Relaxed structures: Ag2TaNbO6

Biaxial strain was applied to Ag2TaNbO6 in the (0001) plane. Positive strain is tensile. The atoms and the rest of the lattice relaxed, so that the only stress is the imposed one.

Ag2TaNbO6 (R3), +1.5% biaxial strain in the (0001) plane, relaxed in PBEsol (Quantum ESPRESSO):
{"group": "R3", "cell": {"a": 5.561, "c": 13.595}, "sites": [["Ag", "3a", 0, 0, 0.2499], ["Ag", "3a", 0, 0, 0.7492], ["Nb", "3a", 0, 0, 0.5046], ["O", "9b", 0.1009, 0.3349, 0.0781], ["O", "9b", 0.1019, 0.7672, 0.578], ["Ta", "3a", 0, 0, 0.0042]]}

Ag2TaNbO6 (R3), +3% biaxial strain in the (0001) plane, relaxed in PBEsol (Quantum ESPRESSO):
{"group": "R3", "cell": {"a": 5.644, "c": 13.382}, "sites": [["Ag", "3a", 0, 0, 0.2505], ["Ag", "3a", 0, 0, 0.7497], ["Nb", "3a", 0, 0, 0.5054], ["O", "9b", 0.1049, 0.3339, 0.0777], ["O", "9b", 0.1063, 0.7723, 0.5776], ["Ta", "3a", 0, 0, 0.0048]]}

Ag2TaNbO6 (R3), +4.5% biaxial strain in the (0001) plane, relaxed in PBEsol (Quantum ESPRESSO):
{"group": "R3", "cell": {"a": 5.726, "c": 13.186}, "sites": [["Ag", "3a", 0, 0, 0.2512], ["Ag", "3a", 0, 0, 0.7504], ["Nb", "3a", 0, 0, 0.5059], ["O", "9b", 0.0005, 0.5546, 0.2438], ["O", "9b", 0.0006, 0.4443, 0.744], ["Ta", "3a", 0, 0, 0.0052]]}

Ag2TaNbO6 (R3), +4.5% biaxial strain in the (0001) plane, other dimensions held, relaxed in PBEsol (Quantum ESPRESSO):
{"group": "R3", "cell": {"a": 5.726, "c": 13.822}, "sites": [["Ag", "3a", 0, 0, 0.2574], ["Ag", "3a", 0, 0, 0.755], ["Nb", "3a", 0, 0, 0.5071], ["O", "9b", 0.0023, 0.5491, 0.2418], ["O", "9b", 0.0024, 0.4505, 0.7417], ["Ta", "3a", 0, 0, 0.0062]]}
